Orthorhombic FeCo5Al3Si3 from first principles

This crystal was modelled from Co2AlSi (Fm-3m) by replacing 16.7% of the Co by Fe in an ordered pattern.

Our DFT code relaxed the cell in r2SCAN, with our DFT code's soft PAW datasets, plane waves to 500 eV, Gaussian smearing of 0.1 eV. That geometry also served for AM05+SOC (VASP). A copy was also relaxed with PBEsol (our DFT code).

Computing times, on virtual CPUs of a shared AMD EPYC server
Method | k-points | One run
r2SCAN (our DFT code) | 8×8×8 | 4.2 min on 2 CPUs
PBEsol (our DFT code) | 8×8×8 | 3.9 min on 1 CPU
AM05+SOC (VASP) | 8×8×8 | not given
TM (VASP) | 8×8×8 | not given
r2SCAN (our DFT code, second run) | 8×8×8 | 1.9 min on 2 CPUs
One run is the wall time to compute the 12-atom cell from scratch, at fixed geometry with those k-points, plus any analysis of its bands, orbitals and charges, which differs between methods.

r2SCAN tends to overstate a metal's moments. The density of states is a broadened average over interpolated bands, and can be 20% or more from the value at the Fermi level itself. The spins were started parallel, and another order may lie lower.

The crystal is orthorhombic (Imm2). Its primitive cell in fractional coordinates:
a, b, c = 3.941, 5.549, 6.822 Å; α, β, γ = 114°, 73.21°, 90°
Al 0.0004 0.9989 0.9992
Al 0.3333 0.6684 0.3333
Al 0.6663 0.333 0.6675
Si 0.6672 0.8315 0.6656
Si 0.9994 0.4993 0.0011
Si 0.3333 0.1687 0.3333
Fe 0.8333 0.4167 0.3333
Co 0.166 0.0838 0.6679
Co 0.5006 0.7492 0.9988
Co 0.499 0.2508 0.002
Co 0.8333 0.9175 0.3333
Co 0.1676 0.5821 0.6647

Property | Method and value
Formation energy (eV/atom) | PBEsol gives −0.625
Spin moment per atom (μB) | PBEsol gives 0.19, AM05+SOC gives 0.18
Volume per atom (Å³) | PBEsol gives 10.71
Bulk modulus (GPa) | PBEsol gives 224
Density of states within 0.4 eV of E_F (states/eV per atom) | PBEsol gives 0.52, AM05+SOC gives 0.57
Shear modulus (GPa) | PBEsol gives 105

TM in the program VASP disagrees on the density of states within 0.4 eV of E_F, giving 0.37 states/eV per atom.

At 0 K, r2SCAN finds no imaginary vibration at the zone centre.